Computed properties of Mo2WSe9 (P-3m1)

This crystal was derived from WO3 (Pm-3m) by replacing 66.7% of the W by Mo in an ordered pattern, then replacing O by Se.

Method
We optimised the atoms and lattice with plane-wave PBEsol in VASP, keeping the symmetry. For comparison we relaxed it with PBE+U (our DFT code; an effective U of 4 eV on Mo d (orthogonalised atomic orbitals)), the machine-learned potential PET-MAD-S 1.6 and r2SCAN (our DFT code).

Computing times, on virtual CPUs of a shared Intel Xeon (Granite Rapids) server
Method | k-points | One run
PBEsol (VASP) | 6×6×4 | not given
PBE+U (our DFT code) | 6×6×4 | 97 s on 1 CPU
r2SCAN (our DFT code) | 6×6×4 | 2.7 min on 2 CPUs
HSE06 (our DFT code) | 3×3×3 | 2.8 min on 4 CPUs
PET-MAD-S 1.6 | n/a | under 1 s on 1 CPU
One run is the wall time to compute the 12-atom cell from scratch, at fixed geometry with those k-points, plus any analysis of its bands, orbitals and charges, which differs between methods.

A machine-learned potential finds that this structure, once disturbed, distorts and gains at least 362 meV per atom. The density of states is a broadened average over interpolated bands, and can be 20% or more from the value at the Fermi level itself.

Structure
Trigonal, P-3m1 (No. 164), with a = 6.909 Å, c = 8.477 Å
Se 6i (0.1666, 0.3331, 0.166), 3f (0, 1/2, 1/2)
W 1a (0, 0, 0)
Mo 2d (1/3, 2/3, 0.338)

Properties
Method | Formation energy (eV/atom) | Volume per atom (Å³) | Density of states within 0.4 eV of E_F (states/eV per atom)
PBEsol | 0.201 | 29.20 | 0.79
PBE+U | n/a | 30.30 | 0.84
PET-MAD-S 1.6 | n/a | 29.27 | n/a
r2SCAN | 0.160 | 29.77 | 0.76

It has no band gap in PBEsol, and the states at the Fermi level are mainly Se p.

Stability
At 0 K, PET-MAD-S 1.6 finds it unstable, with imaginary vibration at the zone centre (down to 61i cm⁻¹). In PBEsol it is unstable against its elements.